Relaxed structures: MnSb

In MnSb, every Sb atom was replaced by P, As or Bi. Each began in the structure of MnSb, and the atoms and the lattice relaxed within its symmetry.

MnSb (P63/mmc), spin-polarized, relaxed in r2SCAN (VASP):
{"group": "P6_3/mmc", "cell": {"a": 4.15, "c": 5.806}, "sites": [["Mn", "2a", 0, 0, 0], ["Sb", "2c", "1/3", "2/3", 0.25]]}

MnSb (P63/mmc), spin-polarized, relaxed in PBEsol (GPAW):
{"group": "P6_3/mmc", "cell": {"a": 3.975, "c": 5.439}, "sites": [["Mn", "2a", 0, 0, 0], ["Sb", "2c", "1/3", "2/3", 0.25]]}

MnSb (P63/mmc), spin-polarized, relaxed in optB88-vdW (VASP):
{"group": "P6_3/mmc", "cell": {"a": 4.081, "c": 5.592}, "sites": [["Mn", "2a", 0, 0, 0], ["Sb", "2c", "1/3", "2/3", 0.25]]}

MnP (P63/mmc), spin-polarized, not the ground state, unstable to distortion according to a learned potential, relaxed in r2SCAN (VASP):
{"group": "P6_3/mmc", "cell": {"a": 3.463, "c": 5.399}, "sites": [["Mn", "2a", 0, 0, 0], ["P", "2c", "1/3", "2/3", 0.25]]}

MnP (P63/mmc), spin-polarized, not the ground state, unstable to distortion according to a learned potential, relaxed in PBEsol (GPAW) (doubtful: it relaxed to a cell whose proportions differ from the given one's by over 8%):
{"group": "P6_3/mmc", "cell": {"a": 3.199, "c": 5.438}, "sites": [["Mn", "2a", 0, 0, 0], ["P", "2c", "1/3", "2/3", 0.25]]}

MnP (P63/mmc), spin-polarized, not the ground state, unstable to distortion according to a learned potential, relaxed in optB88-vdW (VASP) (doubtful):
{"group": "P6_3/mmc", "cell": {"a": 3.368, "c": 5.31}, "sites": [["Mn", "2a", 0, 0, 0], ["P", "2c", "1/3", "2/3", 0.25]]}

MnAs (P63/mmc), spin-polarized, unstable to distortion according to a learned potential, relaxed in r2SCAN (VASP):
{"group": "P6_3/mmc", "cell": {"a": 3.746, "c": 5.711}, "sites": [["As", "2c", "1/3", "2/3", 0.25], ["Mn", "2a", 0, 0, 0]]}

MnAs (P63/mmc), spin-polarized, unstable to distortion according to a learned potential, relaxed in optB88-vdW (VASP):
{"group": "P6_3/mmc", "cell": {"a": 3.641, "c": 5.501}, "sites": [["As", "2c", "1/3", "2/3", 0.25], ["Mn", "2a", 0, 0, 0]]}

MnBi (P63/mmc), spin-polarized, relaxed in r2SCAN (VASP):
{"group": "P6_3/mmc", "cell": {"a": 4.296, "c": 6.095}, "sites": [["Bi", "2c", "1/3", "2/3", 0.25], ["Mn", "2a", 0, 0, 0]]}

MnBi (P63/mmc), spin-polarized, relaxed in optB88-vdW (VASP):
{"group": "P6_3/mmc", "cell": {"a": 4.292, "c": 5.731}, "sites": [["Bi", "2c", "1/3", "2/3", 0.25], ["Mn", "2a", 0, 0, 0]]}

MnAs (P63/mmc), held on the lattice of MnSb, spin-polarized, relaxed in r2SCAN (VASP):
{"group": "P6_3/mmc", "cell": {"a": 4.15, "c": 5.806}, "sites": [["As", "2c", "1/3", "2/3", 0.25], ["Mn", "2a", 0, 0, 0]]}

MnAs (P63/mmc), held on the lattice of MnSb, spin-polarized, relaxed in PBEsol (GPAW):
{"group": "P6_3/mmc", "cell": {"a": 3.975, "c": 5.439}, "sites": [["As", "2c", "1/3", "2/3", 0.25], ["Mn", "2a", 0, 0, 0]]}

MnAs (P63/mmc), held on the lattice of MnSb, spin-polarized, relaxed in optB88-vdW (VASP):
{"group": "P6_3/mmc", "cell": {"a": 4.08, "c": 5.593}, "sites": [["As", "2c", "1/3", "2/3", 0.25], ["Mn", "2a", 0, 0, 0]]}
